Computed properties of Ti3Mo (P4/nmm)

Ti3Mo was derived from Ta3Mo (P4/nmm) by replacing Ta by Ti.

Method
Structure relaxed by r2SCAN in our DFT code. Relaxed separately: the hybrid HSE06 (our DFT code), PBEsol (our DFT code) and the hybrid HSE12+SOC (our DFT code).

Computing times, on virtual CPUs of a shared AMD EPYC server
Method | k-points | One run
r2SCAN (our DFT code) | 12×12×3 | 42 s on 1 CPU
PBEsol (our DFT code) | 12×12×3 | 28 s on 1 CPU
SCAN+rVV10 (VASP) | 12×12×3 | not given
r2SCAN+SOC (our DFT code) | 12×12×3 | 2.1 min on 2 CPUs
HSE06 (our DFT code) | 10×10×3 | 39 s on 6 CPUs
HSE12+SOC (our DFT code) | 10×10×3 | 5 min on 16 CPUs
One run is the wall time to compute the 8-atom cell from scratch, at fixed geometry with those k-points, plus any analysis of its bands, orbitals and charges, which differs between methods.

In a related crystal, the density of states at E_F still moved on a denser k-mesh. HSE06 tends to make a metal's bands too wide and its moments too large, so a GGA is often nearer to measurement. HSE12+SOC tends to make a metal's bands too wide and its moments too large, so a GGA is often nearer to measurement. HSE12 is a refit of the screened hybrid HSE06, with more exact exchange. The density of states is a broadened average over interpolated bands, and can be 20% or more from the value at the Fermi level itself.

Structure
{"space_group": "P4/nmm (No. 129, origin choice 1)", "abc_angstrom": [3.187, 3.187, 13.124], "angles": [90, 90, 90], "sites": [["Mo", "2c", 0.5, 0, 0.3171], ["Ti", "2c", 0.5, 0, 0.066], ["Ti", "2c", 0, 0.5, 0.4279], ["Ti", "2c", 0, 0.5, 0.2053]]}

Stability
At 0 K, PBEsol finds it unstable against strain.

Properties
Property | Method and value
Formation energy (eV/atom) | r2SCAN gives −0.002, HSE06 gives 0.043, PBEsol gives −0.020
Volume per atom (Å³) | r2SCAN gives 16.66, HSE06 gives 16.74, PBEsol gives 16.11, HSE12+SOC gives 16.81
Density of states at E_F (states/eV per atom) | r2SCAN gives 1.72, HSE06 gives 1.19, PBEsol gives 1.81, HSE12+SOC gives 0.95

It has no band gap in r2SCAN, and the states at the Fermi level are mainly Ti d. It has none in HSE06 or HSE12+SOC either.